Relaxed structures: MgF2

In MgF2, a fraction x of the F atoms was replaced by H. Every composition used one cell of 12 atoms with 8 of these sites, and the atoms and the lattice relaxed.

MgF2 (P42/mnm), relaxed in PBE+D3(BJ) (SIESTA):
{"group": "P4_2/mnm", "cell": {"a": 4.647, "c": 3.109}, "sites": [["F", "4f", 0.1965, 0.8035, 0.5], ["Mg", "2a", 0, 0, 0]]}

Mg4H3F5 (Imm2), relaxed in PBE (GPAW):
{"group": "Imm2", "cell": {"a": 6.129, "b": 6.653, "c": 6.455}, "sites": [["F", "2b", 0, 0.5, 0.5539], ["F", "8e", 0.2498, 0.3028, 0.2493], ["H", "2a", 0, 0, 0.0562], ["H", "2a", 0, 0, 0.4467], ["H", "2b", 0, 0.5, 0.9447], ["Mg", "2a", 0, 0, 0.7516], ["Mg", "2b", 0, 0.5, 0.244], ["Mg", "4c", 0.2473, 0, 0.2529]]}

Mg4H5F3 (Imm2), relaxed in PBE (GPAW):
{"group": "Imm2", "cell": {"a": 6.091, "b": 6.386, "c": 6.608}, "sites": [["F", "2a", 0, 0, 0.301], ["F", "2a", 0, 0, 0.6957], ["F", "2b", 0, 0.5, 0.199], ["H", "2b", 0, 0.5, 0.8036], ["H", "8e", 0.2497, 0.1953, 0.0008], ["Mg", "2a", 0, 0, 0.9983], ["Mg", "2b", 0, 0.5, 0.5044], ["Mg", "4c", 0.2477, 0.5, 0.9974]]}

Mg4H5F3 (Imm2), relaxed in PBE+D3(BJ) (SIESTA):
{"group": "Imm2", "cell": {"a": 6.114, "b": 6.269, "c": 6.57}, "sites": [["F", "2a", 0, 0, 0.3009], ["F", "2a", 0, 0, 0.695], ["F", "2b", 0, 0.5, 0.1992], ["H", "2b", 0, 0.5, 0.804], ["H", "8e", 0.2496, 0.1946, 0.001], ["Mg", "2a", 0, 0, 0.9979], ["Mg", "2b", 0, 0.5, 0.5059], ["Mg", "4c", 0.247, 0.5, 0.9966]]}

Mg2H3F (Imma), relaxed in PBE (GPAW):
{"group": "Imma", "cell": {"a": 6.087, "b": 6.377, "c": 6.534}, "sites": [["F", "4e", 0, 0.25, 0.4501], ["H", "4e", 0, 0.25, 0.0551], ["H", "8g", 0.25, 0.0546, 0.75], ["Mg", "4c", 0.25, 0.25, 0.25], ["Mg", "4e", 0, 0.25, 0.7572]]}

MgH2 (P42/mnm), relaxed in PBEsol (VASP):
{"group": "P4_2/mnm", "cell": {"a": 4.469, "c": 3.005}, "sites": [["H", "4f", 0.1955, 0.8045, 0.5], ["Mg", "2a", 0, 0, 0]]}

MgH2 (P42/mnm), relaxed in PBE+D3(BJ) (SIESTA):
{"group": "P4_2/mnm", "cell": {"a": 4.426, "c": 3.018}, "sites": [["H", "4f", 0.1949, 0.8051, 0.5], ["Mg", "2a", 0, 0, 0]]}
